Relaxed structures: Ag2Al2SeS3

Biaxial strain was applied to Ag2Al2SeS3 in the (001) plane. Positive strain is tensile. Indices refer to the conventional cell of the ordered crystal (C2). On the tetragonal axes of the simpler crystal in which S and Se aren't told apart, (001) is of the type {101}. The atoms and the rest of the lattice relaxed, so that the only stress is the imposed one.

Ag2Al2SeS3 (C2), -3% biaxial strain in the (001) plane, relaxed in PBEsol (VASP):
{"group": "C2", "cell": {"a": 11.614, "b": 5.487, "c": 5.922, "beta": 117.62}, "sites": [["Ag", "4c", 0.1401, 0.1481, 0.3848], ["Al", "4c", 0.1241, 0.6157, 0.8777], ["S", "2a", 0, 0.3937, 0], ["S", "4c", 0.2462, 0.8668, 0.2033], ["Se", "2b", 0, 0.8451, 0.5]]}

Ag2Al2SeS3 (C2), -1.5% biaxial strain in the (001) plane, relaxed in PBEsol (VASP):
{"group": "C2", "cell": {"a": 11.794, "b": 5.572, "c": 5.827, "beta": 117.73}, "sites": [["Ag", "4c", 0.1367, 0.1415, 0.3767], ["Al", "4c", 0.1256, 0.6169, 0.8799], ["S", "2a", 0, 0.4017, 0], ["S", "4c", 0.2489, 0.8673, 0.2074], ["Se", "2b", 0, 0.8469, 0.5]]}

Ag2Al2SeS3 (C2), +1.5% biaxial strain in the (001) plane, relaxed in PBEsol (VASP):
{"group": "C2", "cell": {"a": 12.069, "b": 5.742, "c": 5.643, "beta": 117.4}, "sites": [["Ag", "4c", 0.131, 0.8707, 0.903], ["Al", "4c", 0.1282, 0.3813, 0.3723], ["S", "2a", 0, 0.5846, 0], ["S", "4c", 0.2463, 0.6312, 0.7074], ["Se", "2b", 0, 0.1489, 0.5]]}

Ag2Al2SeS3 (C2), +3% biaxial strain in the (001) plane, relaxed in PBEsol (VASP):
{"group": "C2", "cell": {"a": 12.047, "b": 5.827, "c": 5.551, "beta": 115.76}, "sites": [["Ag", "4c", 0.1282, 0.8762, 0.9064], ["Al", "4c", 0.1292, 0.3806, 0.3723], ["S", "2a", 0, 0.579, 0], ["S", "4c", 0.2444, 0.6301, 0.7068], ["Se", "2b", 0, 0.1472, 0.5]]}

Ag2Al2SeS3 (C2), +3% biaxial strain in the (001) plane, other dimensions held, relaxed in PBEsol (VASP):
{"group": "C2", "cell": {"a": 12.205, "b": 5.827, "c": 5.774, "beta": 117.51}, "sites": [["Ag", "4c", 0.1306, 0.8708, 0.8985], ["Al", "4c", 0.1281, 0.382, 0.3711], ["S", "2a", 0, 0.5837, 0], ["S", "4c", 0.2473, 0.6289, 0.7058], ["Se", "2b", 0, 0.1529, 0.5]]}
